NaCaLaI6 (P312)

The starting structure is that of Sr2CaI6 (P-31m), with Sr replaced by equal parts of Na and La in one ordered arrangement.

How was it computed?
VASP relaxed the cell in PBE, with PBE PAW potentials (Na_pv, Ca_sv, I, La), a 450 eV cutoff, Gaussian smearing of 0.02 eV. A copy was also relaxed with the machine-learned potential PET-OMat-S+D3(BJ).

Computing times, on virtual CPUs of a shared server
Method | k-points | One run
PBE (VASP) | 4×4×4 | not given
HSE06@PBE (GPAW) | 2×2×2 | 2.1 min on 2 CPUs
PET-OMat-S+D3(BJ) | n/a | under 1 s on 1 CPU
One run is the wall time to compute the 9-atom cell from scratch, at fixed geometry with those k-points, plus any analysis of its bands, orbitals and charges, which differs between methods.

Spin-orbit coupling is left out of the properties listed below, though the crystal holds I. The formation energy's elemental references include the I2 molecule.

Where are the atoms?
The crystal is trigonal (P312). Its primitive cell in POSCAR format:
NaCaLaI6
1.0
7.9412 0 0
-3.9706 6.8773 0
0 0 7.1708
Na Ca I La
1 1 6 1
Direct
0.3333 0.6667 0.5
0 0 0
0.9948 0.6642 0.7534
0.9948 0.3307 0.2466
0.3358 0.3307 0.7534
0.6693 0.6642 0.2466
0.3358 0.0052 0.2466
0.6693 0.0052 0.7534
0.6667 0.3333 0.5

Na has 6 I at 3.24 Å; Ca has 6 I at 3.18 Å; La has 6 I at 3.19 Å.

What does the calculation predict?
Band gap (eV): PBE gives 2.84
Formation energy (eV/atom): PBE gives −1.600, PET-OMat-S+D3(BJ) gives −1.770
Volume per atom (Å³): PBE gives 43.51, PET-OMat-S+D3(BJ) gives 40.71
Bulk modulus (GPa): PBE gives 16, PET-OMat-S+D3(BJ) gives 20
Harmonic-mean hole mass (m_e): PBE gives 0.87
Shear modulus (GPa): PBE gives 7, PET-OMat-S+D3(BJ) gives 8
Highest TO phonon at Γ (cm⁻¹): PBE gives 151, PET-OMat-S+D3(BJ) gives 162

In PBE the gap is direct; the valence edge is mainly I p; the conduction edge is mainly La f.

What is known of its stability?
At 0 K, PBE finds no imaginary vibration at the zone centre.